Computed properties of IrPd7Ge2Si6 (Pm)

This crystal was modelled from IrNi7Ge2Si6 (Pm; itself made from NiSi by substitution) by replacing Ni by Pd.

How was it computed?
The DFT code relaxed the cell in PBE, with the DFT code's soft PAW datasets, plane waves to 420 eV, Gaussian smearing of 0.1 eV. A copy was also relaxed with the machine-learned potential PET-OMat-S and r2SCAN.

Computing times, on virtual CPUs of a shared Intel Xeon (Granite Rapids) server
Method | k-points | One run
PBE | 6×9×3 | 81 s on 6 CPUs
r2SCAN | 6×9×3 | 2 min on 4 CPUs
PET-OMat-S | n/a | under 1 s on 1 CPU
One run is the wall time to compute the 16-atom cell from scratch, at fixed geometry with those k-points, plus any analysis of its bands, orbitals and charges, which differs between methods.

The density of states is a broadened average over interpolated bands, and can be 20% or more from the value at the Fermi level itself.

Where are the atoms?
Monoclinic, Pm (No. 6), with a = 5.668 Å, b = 3.483 Å, c = 12.438 Å, β = 90.2°
Si 1b (0.176, 1/2, 0.7161), 1a (0.830, 0, 0.7901), 1b (0.682, 1/2, 0.5396), 1a (0.302, 0, 0.9571), 1b (0.180, 1/2, 0.2146), 1a (0.819, 0, 0.2851)
Pd 1a (0.502, 0, 0.6576), 1b (0.503, 1/2, 0.8429), 1a (0.995, 0, 0.6003), 1a (0.492, 0, 0.1551), 1b (0.509, 1/2, 0.3412), 1a (0.004, 0, 0.0988), 1b (0.995, 1/2, 0.4032)
Ge 1b (0.681, 1/2, 0.0347), 1a (0.323, 0, 0.4634)
Ir 1b (0.006, 1/2, 0.9002)

What does the calculation predict?
Property | PBE | PET-OMat-S | r2SCAN
Formation energy (eV/atom) | −0.532 | −0.522 | −0.519
Volume per atom (Å³) | 15.35 | 15.38 | 15.03
Bulk modulus (GPa) | n/a | 144 | n/a
Density of states within 0.4 eV of E_F (states/eV per atom) | 0.27 | n/a | 0.24

It has no band gap in PBE, and the states at the Fermi level are mainly Si p and Pd d.

What is known of its stability?
At 0 K, PET-OMat-S finds it unstable, with imaginary vibration in a supercell of 64 atoms (down to 42i cm⁻¹).